Orthorhombic CsPbBr2I from first principles

CsPbBr2I was derived from CsPbCl2I (Pm; itself made from CsPbI2Br by substitution) by replacing Cl by Br.

VASP relaxed the cell in PBE, with PBE PAW potentials (Br, I, Cs_sv, Pb_d), a 520 eV cutoff, Gaussian smearing of 0.02 eV. That geometry also served for the hybrid HSE06@PBE (GPAW). A copy was also relaxed with the machine-learned potential PET-MAD-S 1.6.

Computing times, on virtual CPUs of a shared server
Method | k-points | One run
PBE (VASP) | 6×2×5 | not given
TPSS (VASP) | 6×2×5 | not given
HSE06@PBE (GPAW) | 3×1×3 | 74 s on 4 CPUs
PET-MAD-S 1.6 | n/a | under 1 s on 1 CPU
One run is the wall time to compute the 10-atom cell from scratch, at fixed geometry with those k-points, plus any analysis of its bands, orbitals and charges, which differs between methods.

A machine-learned potential finds that this structure, once disturbed, distorts and gains at least 49 meV per atom. The HSE06@PBE k-mesh misses a band edge, which was reached by a step of 0.27 eV along the PBE bands. Spin-orbit coupling is left out of the properties listed below, though the crystal holds I and Pb. The formation energy's elemental references include the Br2 molecule and the I2 molecule. In PBE, the conduction edge lies off the points of symmetry and was only roughly located, which at times puts the electron mass 10% or more off.

Band gap (eV): PBE gives 2.43, HSE06@PBE gives 3.13
Formation energy (eV/atom): PBE gives −1.273, PET-MAD-S 1.6 gives −1.472
Volume per atom (Å³): PBE gives 46.22, PET-MAD-S 1.6 gives 44.70
Harmonic-mean electron mass (m_e): PBE gives 0.554

In PBE the gap is indirect; the valence edge is mainly Br p and I p; the conduction edge is mainly Pb p.

A sample of this composition has been made, with a cell that fits Pm-3m (Lin et al., 2018).

At 0 K, PET-MAD-S 1.6 finds a vibration that is very soft or unstable.

The crystal is orthorhombic (Pmmm). Its primitive cell in POSCAR format:
CsPbBr2I
1.0
4.6891 0 0.089
0 16.5266 0
-0.1131 0 5.9627
Br I Cs Pb
4 2 2 2
Direct
0.45 0.7948 0.5
0.45 0.2052 0.5
0.95 0.1183 0
0.95 0.8817 0
0.95 0.6208 0
0.95 0.3792 0
0.45 0.5 0.5
0.95 0 0.5
0.45 0.766 0
0.45 0.234 0